Relaxed structures: La5Sn2O12

One point defect at a time was put into La5Sn2O12: O vacancy (site 1 of 4); O vacancy (site 3 of 4); Sn vacancy. The perfect cell has 38 atoms. Its lattice was held, and the atoms relaxed.

La5Sn2O12 (C2/m), relaxed in PBEsol:
{"group": "C2/m", "cell": {"a": 13.009, "b": 6.182, "c": 7.7, "beta": 107.11}, "sites": [["La", "2a", 0, 0, 0], ["La", "4i", 0.1951, 0.5, 0.8584], ["La", "4i", 0.1969, 0.5, 0.3378], ["O", "4i", 0.0003, 0, 0.6845], ["O", "4i", 0.0015, 0.5, 0.3184], ["O", "8j", 0.1558, 0.2477, 0.076], ["O", "8j", 0.1647, 0.2663, 0.5838], ["Sn", "4h", 0, 0.2437, 0.5]]}

A neutral O vacancy (site 1 of 4) in La5Sn2O12 (C2/m), 38-atom cell, relaxed in PBEsol:
37
Lattice="-6.5045 -3.091 -0.0012 -4.2372 3.091 -7.3596 2.2673 -6.182 -7.3584" pbc="T T T"
O -2.704 -3.097 -12.382
La -6.666 -3.064 -12.272
O -5.002 -1.522 -11.595
O -5.009 -4.629 -11.537
Sn -3.044 -4.721 -11.212
Sn -3.046 -1.463 -11.228
O -7.744 -4.643 -10.396
O -1.243 -4.632 -10.376
O -7.661 -1.66 -10.446
La -6.004 -6.186 -9.794
O -3.51 -6.13 -9.722
O -3.525 -0.06 -9.741
La -1.371 -6.191 -8.376
La -7.887 -3.084 -8.399
O 0.421 -4.657 -7.917
O -6.064 -4.588 -7.922
O -6.068 -1.578 -7.913
O -6.086 1.549 -7.911
La -4.31 -3.074 -7.165
O -2.394 -7.747 -6.763
O -2.416 -4.589 -6.786
O -2.415 -1.577 -6.813
O -8.899 -1.546 -6.795
La -0.621 -3.067 -6.359
La -7.137 -0.026 -6.342
O -4.916 -6.104 -5.112
O -4.916 -0.078 -5.098
O -4.979 -3.087 -5.006
La -2.4 -0.024 -4.885
O -0.801 -1.666 -4.297
O -7.318 -1.433 -4.264
Sn -5.376 -4.594 -3.655
Sn -5.375 -1.589 -3.645
O -3.425 -1.424 -3.073
La -1.801 -3.086 -2.456
O -5.779 -3.098 -2.305
La -0.004 -0.018 -0.029

A neutral O vacancy (site 3 of 4) in La5Sn2O12 (C2/m), 38-atom cell, relaxed in PBEsol:
37
Lattice="-6.5045 -3.091 -0.0012 -4.2372 3.091 -7.3596 2.2673 -6.182 -7.3584" pbc="T T T"
O -2.656 -3.087 -12.36
La -6.675 -3.124 -12.244
O -5.049 -4.726 -11.63
Sn -3.113 -4.579 -11.005
Sn -3.085 -1.586 -11.007
O -1.141 -4.713 -10.382
O -7.647 -4.5 -10.417
La -6.045 -6.17 -9.843
O -3.538 0.06 -9.756
O -3.537 -6.146 -9.657
O -3.5 -3.068 -9.611
La -7.873 -2.911 -8.541
La -1.367 -6.225 -8.372
O -6.047 -1.608 -7.983
O 0.462 -4.695 -7.884
O -6.061 1.531 -7.911
O -6.297 -4.638 -7.845
La -4.459 -3.38 -7.408
La -4.224 3.04 -7.355
O -2.365 -7.788 -6.796
O -2.42 -4.542 -6.795
O -8.873 -1.66 -6.784
La -0.49 -3.292 -6.292
La -7.058 0 -6.315
O -4.937 -3.019 -5.083
O -4.924 -6.179 -5.048
O -4.915 0.023 -4.989
La -2.427 0.146 -4.721
O -0.854 -1.625 -4.472
O -0.788 -4.575 -4.284
O -7.314 -1.396 -4.251
Sn -5.399 -4.561 -3.774
Sn -5.352 -1.552 -3.654
O -3.432 -4.681 -3.114
O -3.406 -1.42 -3.038
La -1.769 -3.058 -2.512
O -5.821 -3.105 -2.373

A neutral Sn vacancy in La5Sn2O12 (C2/m), 38-atom cell, relaxed in PBEsol:
37
Lattice="-6.5045 -3.091 -0.0012 -4.2372 3.091 -7.3596 2.2673 -6.182 -7.3584" pbc="T T T"
O -2.77 -2.993 -12.381
La -6.58 -3.062 -12.186
O -5.039 -4.81 -11.619
Sn -3.009 -1.439 -11.062
Sn -3.073 -4.536 -10.979
O -1.064 -4.864 -10.479
O -7.56 -4.521 -10.418
O -7.552 -1.637 -10.389
La -5.948 -6.176 -9.812
O -3.439 -2.921 -9.717
La -5.819 -0.064 -9.715
O -3.395 0.127 -9.744
O -3.622 -5.671 -9.343
La -1.421 -6.271 -8.459
La -7.84 -3.158 -8.425
O -6.139 -4.708 -7.974
O 0.435 -4.645 -7.935
O -6.104 -1.62 -7.867
O -5.98 1.568 -7.824
La -4.126 -3.47 -7.497
La -4.316 -9.123 -7.347
O -2.414 -1.724 -6.929
O -2.305 -7.78 -6.788
O -2.25 -4.72 -6.764
La -0.529 -3.111 -6.297
O -8.75 -1.853 -6.349
La -6.895 0.075 -6.319
O -9.116 -0.96 -5.425
O -4.511 -3.019 -5.155
O -5.021 0.252 -5.082
O -4.845 -6.05 -5.038
La -3.104 -0.906 -4.835
O -0.756 -4.451 -4.275
O -0.725 -1.476 -4.331
Sn -5.24 -4.297 -3.728
O -3.321 -1.73 -2.759
O -5.741 -3.22 -2.099
